Relaxed structures: ScBiO3

In ScBiO3, one Sc atom in 6 was replaced by Fe or Sn. All runs used one cell of 30 atoms, in which the atoms and the lattice relaxed.

Fe substituting for Sc in ScBiO3 (R3c), 1 in 6, spin-polarized, relaxed in PBE (VASP):
30
Lattice="-5.7593 0 0 2.8797 -4.9877 0 0 0 14.5547" pbc="T T T"
Bi 0 0 0.14
Sc 0 -3.325 0.816
O -1.298 -4.645 1.755
O 1.792 -3.789 1.755
O -0.494 -1.541 1.755
Bi -2.88 -1.663 2.464
Fe 0 0 3.267
O -2.422 -3.254 4.111
O -4.487 -1.263 4.111
O -1.73 -0.47 4.111
Bi 0 -3.325 4.873
Sc -2.88 -1.663 5.615
O -0.482 -4.87 6.527
O 1.579 -2.971 6.527
O -1.096 -2.135 6.527
Bi 0 0 7.32
Sc 0 -3.325 8.041
O 1.296 -4.64 8.968
O -1.786 -3.79 8.968
O 0.491 -1.546 8.968
Bi -2.88 -1.663 9.773
Sc 0 0 10.482
O -3.371 -3.21 11.416
O -1.293 -1.315 11.416
O -3.974 -0.463 11.416
Bi 0 -3.325 12.225
Sc -2.88 -1.663 12.929
O 0.474 -4.876 13.872
O -1.58 -2.96 13.872
O 1.106 -2.139 13.872

Sn substituting for Sc in ScBiO3 (R3c), 1 in 6, spin-polarized, relaxed in PBE (VASP):
30
Lattice="-5.8277 0 0 2.9138 -5.0469 0 0 0 14.6762" pbc="T T T"
Bi 0 0 0.035
Sc 0 -3.365 0.74
O -1.308 -4.696 1.661
O 1.807 -3.831 1.661
O -0.499 -1.566 1.661
Bi -2.914 -1.682 2.51
Sn 0 0 3.285
O -2.311 -3.146 4.168
O -4.483 -1.472 4.168
O -1.948 -0.428 4.168
Bi 0 -3.365 5.017
Sc -2.914 -1.682 5.752
O -0.507 -4.939 6.661
O 1.617 -3.016 6.661
O -1.11 -2.138 6.661
Bi 0 0 7.455
Sc 0 -3.365 8.162
O 1.313 -4.688 9.086
O -1.802 -3.84 9.086
O 0.489 -1.566 9.086
Bi -2.914 -1.682 9.87
Sc 0 0 10.588
O -3.405 -3.243 11.504
O -1.317 -1.328 11.504
O -4.02 -0.477 11.504
Bi 0 -3.365 12.285
Sc -2.914 -1.682 13.007
O 0.493 -4.924 13.922
O -1.597 -3.011 13.922
O 1.104 -2.158 13.922
